Computed properties of Ba2SrNSb (P4/mmm)

This crystal was built from Ba2SrNBi (P4/mmm) by replacing Bi by Sb.

We optimised the atoms and lattice with plane-wave r2SCAN in our DFT code, keeping the symmetry. For comparison we relaxed it with the hybrid HSE06 (VASP), PBEsol (our DFT code) and the hybrid HISS+SOC (our DFT code).

Computing times, on virtual CPUs of a shared Intel Xeon server
Method | k-points | One run
r2SCAN (our DFT code) | 5×5×5 | 47 s on 1 CPU
r2SCAN (VASP) | 5×5×5 | not given
PBEsol (our DFT code) | 5×5×5 | 31 s on 1 CPU
r2SCAN+SOC (VASP) | 5×5×5 | not given
HISS+SOC (our DFT code) | 3×3×3 | 2.7 min on 2 CPUs
HSE06 (VASP) | 3×3×3 | not given
One run is the wall time to compute the 5-atom cell from scratch, at fixed geometry with those k-points, plus any analysis of its bands, orbitals and charges, which differs between methods. Semilocal runs correct the energies, forces and stresses of HISS+SOC (our DFT code) and HSE06 (VASP) for a coarse k-mesh, and a single run's time leaves them out.

A machine-learned potential finds that this structure, once disturbed, distorts and gains at least 6 meV per atom. HISS is a doubly range-separated hybrid on PBE, with exact exchange only at middle range. The HSE06 k-mesh is coarse, which can put its gap about 0.1 eV off.

Property | Method and value
Band gap (eV) | r2SCAN gives 0.00, HSE06 gives 0.32, PBEsol gives 0.00, HISS+SOC gives 0.59
Formation energy (eV/atom) | r2SCAN gives −1.043, HSE06 gives −0.923, PBEsol gives −0.898
Volume per atom (Å³) | r2SCAN gives 31.71, HSE06 gives 31.64, PBEsol gives 30.50, HISS+SOC gives 31.45
Bulk modulus (GPa) | PBEsol gives 44
Harmonic-mean electron mass (m_e) | HSE06 gives 0.172, HISS+SOC gives 0.189
Harmonic-mean hole mass (m_e) | HSE06 gives 0.32, HISS+SOC gives 0.28
Shear modulus (GPa) | PBEsol gives 30
Debye temperature from elasticity (K) | PBEsol gives 249

It has no band gap in r2SCAN.

At 0 K, r2SCAN finds it unstable, with imaginary vibration at the zone centre (down to 39i cm⁻¹).

The crystal is tetragonal (P4/mmm). Its primitive cell in extended XYZ format, in Å:
5
Lattice="5.4972 0 0 0 5.4972 0 0 0 5.2468" pbc="T T T"
N 0 0 2.623
Sr 0 0 0
Ba 0 2.749 2.623
Ba 2.749 0 2.623
Sb 2.749 2.749 0

Ba has 2 N at 2.75 and 4 Sb at 3.80 Å; Sr has 2 N at 2.62 and 4 Sb at 3.89 Å.